Relaxed structures: YRu2GeP

In YRu2GeP, a fraction x of the P atoms was replaced by As. Every composition used one cell of 10 atoms with 2 of these sites, and the atoms and the lattice relaxed.

YRu2GeP (started in I4mm), relaxed in SOGGA (VASP):
{"group": "Fmm2", "cell": {"a": 5.773, "b": 5.778, "c": 9.654}, "sites": [["Ge", "4a", 0, 0, 0.6218], ["P", "4a", 0, 0, 0.3671], ["Ru", "8b", 0.25, 0.25, 0.2587], ["Y", "4a", 0, 0, 0.9999]]}

YRu2GeP (started in I4mm), relaxed in vdW-DF (SIESTA):
{"group": "Fmm2", "cell": {"a": 5.964, "b": 5.965, "c": 9.917}, "sites": [["Ge", "4a", 0, 0, 0.6227], ["P", "4a", 0, 0, 0.3666], ["Ru", "8b", 0.25, 0.25, 0.2589], ["Y", "4a", 0, 0, 0.9991]]}

Y2Ru4Ge2AsP (Amm2), relaxed in PBEsol (our DFT code) (doubtful: it relaxed to a cell whose proportions differ from the given one's by over 8%):
{"group": "Amm2", "cell": {"a": 5.856, "b": 5.851, "c": 9.767}, "sites": [["As", "2b", 0.5, 0, 0.126], ["Ge", "2a", 0, 0, 0.3797], ["Ge", "2b", 0.5, 0, 0.8689], ["P", "2a", 0, 0, 0.6356], ["Ru", "8f", 0.2443, 0.2479, 0.7443], ["Y", "2a", 0, 0, 0.9993], ["Y", "2b", 0.5, 0, 0.5007]]}

Y2Ru4Ge2AsP (Amm2), relaxed in SOGGA (VASP):
{"group": "Amm2", "cell": {"a": 5.836, "b": 5.831, "c": 9.745}, "sites": [["As", "2b", 0.5, 0, 0.1256], ["Ge", "2a", 0, 0, 0.3805], ["Ge", "2b", 0.5, 0, 0.8692], ["P", "2a", 0, 0, 0.6352], ["Ru", "8f", 0.2442, 0.248, 0.7443], ["Y", "2a", 0, 0, 0.9991], ["Y", "2b", 0.5, 0, 0.5007]]}

Y2Ru4Ge2AsP (Amm2), relaxed in HSE06 (our DFT code):
{"group": "Amm2", "cell": {"a": 5.887, "b": 5.879, "c": 9.738}, "sites": [["As", "2b", 0.5, 0, 0.1279], ["Ge", "2a", 0, 0, 0.3768], ["Ge", "2b", 0.5, 0, 0.867], ["P", "2a", 0, 0, 0.6379], ["Ru", "8f", 0.2446, 0.2475, 0.7443], ["Y", "2a", 0, 0, 0.9997], ["Y", "2b", 0.5, 0, 0.5011]]}

Y2Ru4Ge2AsP (Amm2), relaxed in vdW-DF (SIESTA):
{"group": "Amm2", "cell": {"a": 6.041, "b": 6.032, "c": 10.012}, "sites": [["As", "2b", 0.5, 0, 0.1251], ["Ge", "2a", 0, 0, 0.38], ["Ge", "2b", 0.5, 0, 0.8672], ["P", "2a", 0, 0, 0.636], ["Ru", "8f", 0.2431, 0.2474, 0.7446], ["Y", "2a", 0, 0, 0.9993], ["Y", "2b", 0.5, 0, 0.5015]]}
